Relaxed structures: CdHgS2

Films of CdHgS2 with (11-20) faces were cut to different thicknesses. Each has the bulk's composition, and bare surfaces. Indices refer to the conventional cell of the ordered crystal (R3m). On the cubic axes of the simpler crystal in which Cd and Hg aren't told apart, (11-20) is of the type {110}. The in-plane lattice was held at the bulk's, and all atoms relaxed.

CdHgS2 (R3m), relaxed in LDA (SIESTA):
{"group": "R3m", "cell": {"a": 4.116, "c": 20.005}, "sites": [["Cd", "3a", 0, 0, 0.4993], ["Hg", "3a", 0, 0, 0.9997], ["S", "3a", 0, 0, 0.1264], ["S", "3a", 0, 0, 0.6245]]}

The (11-20) surface of CdHgS2 (R3m), 4.1 Å film, relaxed in r2SCAN (VASP):
8
Lattice="7.226 -0.0001 0 -2.4221 6.8295 0 0 0 15.0744" pbc="T T F"
S 5.811 1.031 6.294
S 1.057 4.329 6.328
Hg -1.063 3.364 7.223
Cd 1.391 6.642 7.16
Cd 2.602 3.228 7.914
Hg -2.274 6.778 7.852
S 2.268 0.914 8.746
S 4.599 4.446 8.781

The (11-20) surface of CdHgS2 (R3m), 4.1 Å film, relaxed in LDA (SIESTA):
8
Lattice="7.0793 -0.0107 0 -2.383 6.7192 0 0 0 15.0744" pbc="T T F"
S 5.716 0.96 6.266
S 1.006 4.321 6.316
Hg -1.039 3.239 7.227
Cd 1.344 6.579 7.223
Hg -2.23 6.599 7.848
Cd 2.535 3.219 7.851
S 2.197 0.961 8.758
S 4.524 4.32 8.808

The (11-20) surface of CdHgS2 (R3m), 6.2 Å film, relaxed in r2SCAN (VASP):
12
Lattice="7.226 -0.0001 0 -2.4221 6.8295 0 0 0 17.1487" pbc="T T F"
S 5.936 0.843 6.324
S 1.234 4.344 6.372
Hg -0.893 3.22 6.847
Cd 1.274 6.759 6.894
Hg 6.889 0.06 8.574
S 2.182 0.99 8.574
Cd 2.315 3.565 8.574
S 4.748 4.322 8.574
Hg -0.893 3.22 10.302
Cd 1.274 6.759 10.255
S 5.936 0.843 10.824
S 1.234 4.344 10.777

The (11-20) surface of CdHgS2 (R3m), 6.2 Å film, relaxed in LDA (SIESTA):
12
Lattice="7.0793 -0.0107 0 -2.383 6.7192 0 0 0 17.1487" pbc="T T F"
S 5.846 0.82 6.324
S 1.222 4.23 6.38
Hg -0.931 3.197 6.935
Cd 1.28 6.605 6.944
Hg 6.746 0.127 8.574
S 2.147 0.957 8.574
Cd 2.218 3.493 8.574
S 4.6 4.288 8.574
Hg -0.931 3.197 10.214
Cd 1.28 6.605 10.205
S 5.846 0.82 10.825
S 1.222 4.23 10.769

The (11-20) surface of CdHgS2 (R3m), 8.3 Å film, relaxed in r2SCAN (VASP):
16
Lattice="7.226 -0.0001 0 -2.4221 6.8295 0 0 0 19.2231" pbc="T T F"
S 5.933 0.97 6.237
S 1.154 4.302 6.343
Cd 1.432 6.672 7.011
Hg -0.997 3.31 7.112
Hg 4.772 6.784 8.114
Cd 2.322 3.449 8.398
S 2.313 0.904 8.658
S 4.689 4.342 8.768
S 5.9 0.927 10.455
S 1.102 4.319 10.565
Cd 3.533 0.034 10.825
Hg 5.983 3.369 11.109
Hg -2.208 6.725 12.111
Cd 2.643 3.258 12.212
S 2.365 0.887 12.88
S 4.722 4.385 12.987

The (11-20) surface of CdHgS2 (R3m), 8.3 Å film, relaxed in LDA (SIESTA):
16
Lattice="7.0793 -0.0107 0 -2.383 6.7192 0 0 0 19.2231" pbc="T T F"
S 5.817 0.907 6.269
S 1.136 4.23 6.371
Cd 1.398 6.545 7.122
Hg -0.971 3.211 7.174
Hg 7.009 0.007 8.24
Cd 2.274 3.396 8.398
S 2.262 0.905 8.718
S 4.591 4.269 8.792
S 5.782 0.909 10.431
S 1.07 4.264 10.505
Cd 3.466 0.036 10.826
Hg 5.817 3.367 10.983
Hg -2.162 6.57 12.049
Cd 2.59 3.185 12.101
S 2.328 0.87 12.852
S 4.626 4.267 12.954
